Ag2Ti2SiGe (Pmn21)

The starting structure is that of TiNiGe (Pnma), with half of the Ge replaced by Si and Ni replaced by Ag in one ordered arrangement.

Method
We optimised the atoms and lattice with plane-wave r2SCAN in VASP, keeping the symmetry. We then ran LDA (GPAW) on the result. For comparison we relaxed it with PBEsol (VASP) and the machine-learned potential PET-OMat-S.

Computing times, on virtual CPUs of a shared Intel Xeon server
Method | k-points | One run
r2SCAN (VASP) | 9×5×4 | not given
r2SCAN (GPAW) | 9×5×4 | 3.6 min on 8 CPUs
PBEsol (VASP) | 9×5×4 | not given
LDA (GPAW) | 9×5×4 | 2.7 min on 4 CPUs
r2SCAN (VASP, second run) | 9×5×4 | not given
PET-OMat-S | n/a | under 1 s on 1 CPU
One run is the wall time to compute the 12-atom cell from scratch, at fixed geometry with those k-points, plus any analysis of its bands, orbitals and charges, which differs between methods.

The density of states is a broadened average over interpolated bands, and can be 20% or more from the value at the Fermi level itself.

Structure
The crystal is orthorhombic (Pmn21). Its primitive cell in extended XYZ format, in Å:
12
Lattice="3.8138 0 0 0 6.5204 0 0 0 7.8251" pbc="T T T"
Si 0 3.241 2.84
Si 1.907 3.279 6.753
Ti 0 1.885 5.196
Ti 1.907 1.43 2.63
Ti 1.907 4.636 1.283
Ti 0 5.09 6.543
Ge 1.907 0.027 4.984
Ge 0 6.494 1.072
Ag 0 5.777 3.453
Ag 0 2.614 0.46
Ag 1.907 3.907 4.372
Ag 1.907 0.744 7.366

Properties
Property | r2SCAN | PBEsol | PET-OMat-S | LDA
Formation energy (eV/atom) | −0.249 | −0.322 | −0.269 | n/a
Volume per atom (Å³) | 16.22 | 15.82 | 16.46 | n/a
Bulk modulus (GPa) | n/a | n/a | 119 | n/a
Density of states within 0.4 eV of E_F (states/eV per atom) | 0.69 | 0.73 | n/a | 0.75

It has no band gap in r2SCAN, and the states at the Fermi level are mainly Ti d.

Stability
At 0 K, PET-OMat-S finds no imaginary vibration in a supercell of 48 atoms.